Relaxed structures: V2W2CN3

In V2W2CN3, every V atom was replaced by Ti or Nb. Each began in the structure of V2W2CN3, and the atoms and the lattice relaxed within its symmetry.

V2W2CN3 (Pmm2), relaxed in r2SCAN (our DFT code):
{"group": "Pmm2", "cell": {"a": 2.76, "b": 2.835, "c": 9.724}, "sites": [["C", "1a", 0, 0, 0.5863], ["N", "1a", 0, 0, 0.0806], ["N", "1b", 0, 0.5, 0.339], ["N", "1b", 0, 0.5, 0.8301], ["V", "1c", 0.5, 0, 0.7462], ["V", "1d", 0.5, 0.5, 0.5057], ["W", "1c", 0.5, 0, 0.2531], ["W", "1d", 0.5, 0.5, 0.9924]]}

V2W2CN3 (Pmm2), relaxed in SOGGA (VASP):
{"group": "Pmm2", "cell": {"a": 2.748, "b": 2.814, "c": 9.649}, "sites": [["C", "1a", 0, 0, 0.586], ["N", "1a", 0, 0, 0.0809], ["N", "1b", 0, 0.5, 0.3407], ["N", "1b", 0, 0.5, 0.828], ["V", "1c", 0.5, 0, 0.7466], ["V", "1d", 0.5, 0.5, 0.5055], ["W", "1c", 0.5, 0, 0.2536], ["W", "1d", 0.5, 0.5, 0.9922]]}

V2W2CN3 (Pmm2), relaxed in r2SCAN+SOC (our DFT code):
{"group": "Pmm2", "cell": {"a": 2.76, "b": 2.835, "c": 9.722}, "sites": [["C", "1a", 0, 0, 0.5863], ["N", "1a", 0, 0, 0.0805], ["N", "1b", 0, 0.5, 0.3389], ["N", "1b", 0, 0.5, 0.8301], ["V", "1c", 0.5, 0, 0.7462], ["V", "1d", 0.5, 0.5, 0.5057], ["W", "1c", 0.5, 0, 0.2531], ["W", "1d", 0.5, 0.5, 0.9926]]}

V2W2CN3 (Pmm2), relaxed in HSE03 (our DFT code):
{"group": "Pmm2", "cell": {"a": 2.742, "b": 2.821, "c": 9.666}, "sites": [["C", "1a", 0, 0, 0.5861], ["N", "1a", 0, 0, 0.0805], ["N", "1b", 0, 0.5, 0.3398], ["N", "1b", 0, 0.5, 0.8293], ["V", "1c", 0.5, 0, 0.7455], ["V", "1d", 0.5, 0.5, 0.506], ["W", "1c", 0.5, 0, 0.2536], ["W", "1d", 0.5, 0.5, 0.9925]]}

V2W2CN3 (Pmm2), relaxed in HSE06 (our DFT code):
{"group": "Pmm2", "cell": {"a": 2.74, "b": 2.82, "c": 9.659}, "sites": [["C", "1a", 0, 0, 0.5861], ["N", "1a", 0, 0, 0.0805], ["N", "1b", 0, 0.5, 0.3399], ["N", "1b", 0, 0.5, 0.8292], ["V", "1c", 0.5, 0, 0.7454], ["V", "1d", 0.5, 0.5, 0.506], ["W", "1c", 0.5, 0, 0.2536], ["W", "1d", 0.5, 0.5, 0.9926]]}

Ti2W2CN3 (Pmm2), relaxed in PBEsol (our DFT code):
{"group": "Pmm2", "cell": {"a": 2.774, "b": 2.874, "c": 9.995}, "sites": [["C", "1a", 0, 0, 0.5878], ["N", "1a", 0, 0, 0.0792], ["N", "1b", 0, 0.5, 0.3308], ["N", "1b", 0, 0.5, 0.8417], ["Ti", "1c", 0.5, 0, 0.7504], ["Ti", "1d", 0.5, 0.5, 0.4998], ["W", "1c", 0.5, 0, 0.246], ["W", "1d", 0.5, 0.5, 0.9978]]}

Ti2W2CN3 (Pmm2), relaxed in r2SCAN+SOC (our DFT code):
{"group": "Pmm2", "cell": {"a": 2.784, "b": 2.891, "c": 10.06}, "sites": [["C", "1a", 0, 0, 0.5882], ["N", "1a", 0, 0, 0.0791], ["N", "1b", 0, 0.5, 0.33], ["N", "1b", 0, 0.5, 0.8424], ["Ti", "1c", 0.5, 0, 0.7509], ["Ti", "1d", 0.5, 0.5, 0.4993], ["W", "1c", 0.5, 0, 0.2456], ["W", "1d", 0.5, 0.5, 0.998]]}

Ti2W2CN3 (Pmm2), relaxed in HSE03 (our DFT code):
{"group": "Pmm2", "cell": {"a": 2.771, "b": 2.879, "c": 10.017}, "sites": [["C", "1a", 0, 0, 0.5879], ["N", "1a", 0, 0, 0.0791], ["N", "1b", 0, 0.5, 0.3304], ["N", "1b", 0, 0.5, 0.8427], ["Ti", "1c", 0.5, 0, 0.7503], ["Ti", "1d", 0.5, 0.5, 0.4991], ["W", "1c", 0.5, 0, 0.2458], ["W", "1d", 0.5, 0.5, 0.9982]]}

Ti2W2CN3 (Pmm2), relaxed in HSE06 (our DFT code):
{"group": "Pmm2", "cell": {"a": 2.77, "b": 2.877, "c": 10.011}, "sites": [["C", "1a", 0, 0, 0.5878], ["N", "1a", 0, 0, 0.0791], ["N", "1b", 0, 0.5, 0.3305], ["N", "1b", 0, 0.5, 0.8428], ["Ti", "1c", 0.5, 0, 0.7502], ["Ti", "1d", 0.5, 0.5, 0.499], ["W", "1c", 0.5, 0, 0.2458], ["W", "1d", 0.5, 0.5, 0.9983]]}

Nb2W2CN3 (Pmm2), relaxed in PBEsol (our DFT code):
{"group": "Pmm2", "cell": {"a": 2.855, "b": 2.911, "c": 10.074}, "sites": [["C", "1a", 0, 0, 0.5867], ["N", "1a", 0, 0, 0.0812], ["N", "1b", 0, 0.5, 0.3241], ["N", "1b", 0, 0.5, 0.8437], ["Nb", "1c", 0.5, 0, 0.7535], ["Nb", "1d", 0.5, 0.5, 0.4981], ["W", "1c", 0.5, 0, 0.2439], ["W", "1d", 0.5, 0.5, 0.0021]]}

Nb2W2CN3 (Pmm2), relaxed in SOGGA (VASP):
{"group": "Pmm2", "cell": {"a": 2.851, "b": 2.904, "c": 10.049}, "sites": [["C", "1a", 0, 0, 0.5867], ["N", "1a", 0, 0, 0.0812], ["N", "1b", 0, 0.5, 0.3247], ["N", "1b", 0, 0.5, 0.843], ["Nb", "1c", 0.5, 0, 0.7534], ["Nb", "1d", 0.5, 0.5, 0.4982], ["W", "1c", 0.5, 0, 0.2442], ["W", "1d", 0.5, 0.5, 0.0019]]}

Nb2W2CN3 (Pmm2), relaxed in r2SCAN+SOC (our DFT code):
{"group": "Pmm2", "cell": {"a": 2.869, "b": 2.927, "c": 10.131}, "sites": [["C", "1a", 0, 0, 0.5866], ["N", "1a", 0, 0, 0.0813], ["N", "1b", 0, 0.5, 0.3234], ["N", "1b", 0, 0.5, 0.8447], ["Nb", "1c", 0.5, 0, 0.7532], ["Nb", "1d", 0.5, 0.5, 0.4982], ["W", "1c", 0.5, 0, 0.2438], ["W", "1d", 0.5, 0.5, 0.0021]]}

Nb2W2CN3 (Pmm2), relaxed in HSE03 (our DFT code):
{"group": "Pmm2", "cell": {"a": 2.853, "b": 2.913, "c": 10.083}, "sites": [["C", "1a", 0, 0, 0.5864], ["N", "1a", 0, 0, 0.0815], ["N", "1b", 0, 0.5, 0.3241], ["N", "1b", 0, 0.5, 0.844], ["Nb", "1c", 0.5, 0, 0.753], ["Nb", "1d", 0.5, 0.5, 0.4982], ["W", "1c", 0.5, 0, 0.2441], ["W", "1d", 0.5, 0.5, 0.0021]]}

Nb2W2CN3 (Pmm2), relaxed in HSE06 (our DFT code):
{"group": "Pmm2", "cell": {"a": 2.852, "b": 2.911, "c": 10.08}, "sites": [["C", "1a", 0, 0, 0.5864], ["N", "1a", 0, 0, 0.0815], ["N", "1b", 0, 0.5, 0.3241], ["N", "1b", 0, 0.5, 0.844], ["Nb", "1c", 0.5, 0, 0.753], ["Nb", "1d", 0.5, 0.5, 0.4982], ["W", "1c", 0.5, 0, 0.244], ["W", "1d", 0.5, 0.5, 0.0022]]}

Nb2W2CN3 (Pmm2), held on the lattice of V2W2CN3, relaxed in r2SCAN (our DFT code):
{"group": "Pmm2", "cell": {"a": 2.76, "b": 2.835, "c": 9.723}, "sites": [["C", "1a", 0, 0, 0.5861], ["N", "1a", 0, 0, 0.0809], ["N", "1b", 0, 0.5, 0.3247], ["N", "1b", 0, 0.5, 0.8428], ["Nb", "1c", 0.5, 0, 0.7531], ["Nb", "1d", 0.5, 0.5, 0.498], ["W", "1c", 0.5, 0, 0.2453], ["W", "1d", 0.5, 0.5, 0.0023]]}

Nb2W2CN3 (Pmm2), held on the lattice of V2W2CN3, relaxed in PBEsol (our DFT code):
{"group": "Pmm2", "cell": {"a": 2.749, "b": 2.818, "c": 9.667}, "sites": [["C", "1a", 0, 0, 0.5861], ["N", "1a", 0, 0, 0.081], ["N", "1b", 0, 0.5, 0.3254], ["N", "1b", 0, 0.5, 0.8418], ["Nb", "1c", 0.5, 0, 0.7533], ["Nb", "1d", 0.5, 0.5, 0.498], ["W", "1c", 0.5, 0, 0.2457], ["W", "1d", 0.5, 0.5, 0.0021]]}

Nb2W2CN3 (Pmm2), held on the lattice of V2W2CN3, relaxed in r2SCAN+SOC (our DFT code):
{"group": "Pmm2", "cell": {"a": 2.76, "b": 2.835, "c": 9.722}, "sites": [["C", "1a", 0, 0, 0.586], ["N", "1a", 0, 0, 0.0811], ["N", "1b", 0, 0.5, 0.3247], ["N", "1b", 0, 0.5, 0.8427], ["Nb", "1c", 0.5, 0, 0.7531], ["Nb", "1d", 0.5, 0.5, 0.498], ["W", "1c", 0.5, 0, 0.2455], ["W", "1d", 0.5, 0.5, 0.0022]]}

Nb2W2CN3 (Pmm2), held on the lattice of V2W2CN3, relaxed in HSE03 (our DFT code):
{"group": "Pmm2", "cell": {"a": 2.742, "b": 2.821, "c": 9.666}, "sites": [["C", "1a", 0, 0, 0.5859], ["N", "1a", 0, 0, 0.0812], ["N", "1b", 0, 0.5, 0.3255], ["N", "1b", 0, 0.5, 0.842], ["Nb", "1c", 0.5, 0, 0.7529], ["Nb", "1d", 0.5, 0.5, 0.4981], ["W", "1c", 0.5, 0, 0.2459], ["W", "1d", 0.5, 0.5, 0.0019]]}

Nb2W2CN3 (Pmm2), held on the lattice of V2W2CN3, relaxed in HSE06 (our DFT code):
{"group": "Pmm2", "cell": {"a": 2.74, "b": 2.82, "c": 9.659}, "sites": [["C", "1a", 0, 0, 0.5858], ["N", "1a", 0, 0, 0.0812], ["N", "1b", 0, 0.5, 0.3255], ["N", "1b", 0, 0.5, 0.842], ["Nb", "1c", 0.5, 0, 0.7529], ["Nb", "1d", 0.5, 0.5, 0.4982], ["W", "1c", 0.5, 0, 0.2459], ["W", "1d", 0.5, 0.5, 0.0019]]}
